Computed properties of Si2Sb2O (Cmc21)

This crystal was modelled from Si2P2O (Cmc21; itself made from Si2N2O by substitution) by replacing P by Sb.

PBEsol: plane-wave DFT (Quantum ESPRESSO), gave the structure
HSE06@PBE: hybrid DFT (GPAW), at the PBEsol geometry
r2SCAN: meta-GGA DFT (VASP), at the PBEsol geometry

Computing times, on virtual CPUs of a shared server
Method | k-points | One run
PBEsol (Quantum ESPRESSO) | 5×5×5 | 2 min on 4 CPUs
r2SCAN (VASP) | 5×5×5 | not given
HSE06@PBE (GPAW) | 3×3×3 | not given
One run is the wall time to compute the 10-atom cell from scratch, at fixed geometry with those k-points, plus any analysis of its bands, orbitals and charges, which differs between methods.

The HSE06@PBE k-mesh misses a band edge, which was reached by a step of 0.15 eV along the PBEsol bands.

The crystal is orthorhombic (Cmc21). Its primitive cell in extended XYZ format, in Å:
10
Lattice="5.572 -3.2648 0 5.572 3.2648 0 0 0 6.3993" pbc="T T T"
O 5.572 1.635 5.274
O 5.572 -1.635 2.074
Si 7.083 2.185 4.786
Si 4.061 -2.185 1.586
Si 7.083 -2.185 1.586
Si 4.061 2.185 4.786
Sb 7.223 1.808 2.199
Sb 3.921 -1.808 5.399
Sb 7.223 -1.808 5.399
Sb 3.921 1.808 2.199

Si has 1 O at 1.68 and 3 Sb at 2.59 to 2.62 Å.

Property | Method and value
Band gap (eV) | PBEsol gives 0.05, HSE06@PBE gives 0.48, r2SCAN gives 0.25
Formation energy (eV/atom) | PBEsol gives −0.480
Volume per atom (Å³) | PBEsol gives 23.28

The machine-learned potential SevenNet-l3i5 has no result, as it relaxes the crystal to another structure.